Tetragonal Mg6CdAl from first principles

This crystal was built from Mg6GaAl (P4/mmm) by replacing Ga by Cd.

Structure relaxed by r2SCAN in the program VASP. Relaxed separately: the hybrid HSE06 (VASP), PBEsol (VASP) and the machine-learned potential SevenNet-l3i5.

Computing times, on virtual CPUs of a shared Intel Xeon server
Method | k-points | One run
r2SCAN (VASP) | 9×9×5 | 2.8 min on 1 CPU
PBEsol (VASP) | 9×9×5 | 57 s on 1 CPU
OFR2 (VASP) | 9×9×5 | 2.2 min on 1 CPU
LAK (VASP) | 9×9×5 | 3.4 min on 1 CPU
HSEsol (VASP) | 8×8×4 | 3.6 min on 16 CPUs
HSE06 (VASP) | 8×8×4 | 4 min on 16 CPUs
SevenNet-l3i5 | n/a | under 1 s on 1 CPU
One run is the wall time to compute the 8-atom cell from scratch, at fixed geometry with those k-points, plus any analysis of its bands, orbitals and charges, which differs between methods. HSEsol (VASP) takes its exact exchange from every second k-point along each axis. HSE06 (VASP) takes its exact exchange from every second k-point along each axis.

r2SCAN: This metal's shear constants change too much with the k-mesh or smearing to give. HSE06 tends to make a metal's bands too wide and its moments too large, so a GGA is often nearer to measurement. The density of states is a broadened average over interpolated bands, and can be 20% or more from the value at the Fermi level itself.

{"space_group": "P4/mmm (No. 123)", "abc_angstrom": [4.364, 4.364, 8.817], "angles": [90, 90, 90], "sites": [["Mg", "1a", 0, 0, 0], ["Mg", "1b", 0, 0, 0.5], ["Mg", "4i", 0, 0.5, 0.2559], ["Al", "1d", 0.5, 0.5, 0.5], ["Cd", "1c", 0.5, 0.5, 0]]}

Property | r2SCAN | HSE06 | PBEsol | SevenNet-l3i5
Formation energy (eV/atom) | −0.026 | −0.024 | −0.033 | −0.029
Volume per atom (Å³) | 20.99 | 21.44 | 20.95 | 21.47
Bulk modulus (GPa) | 47 | n/a | 45 | 42
Density of states at E_F (states/eV per atom) | 0.36 | 0.35 | 0.39 | n/a
Highest phonon at Γ (cm⁻¹) | n/a | n/a | 263 | 219

It has no band gap in r2SCAN. It has none in HSEsol or HSE06 either.

At 0 K, PBEsol finds no imaginary vibration at the zone centre.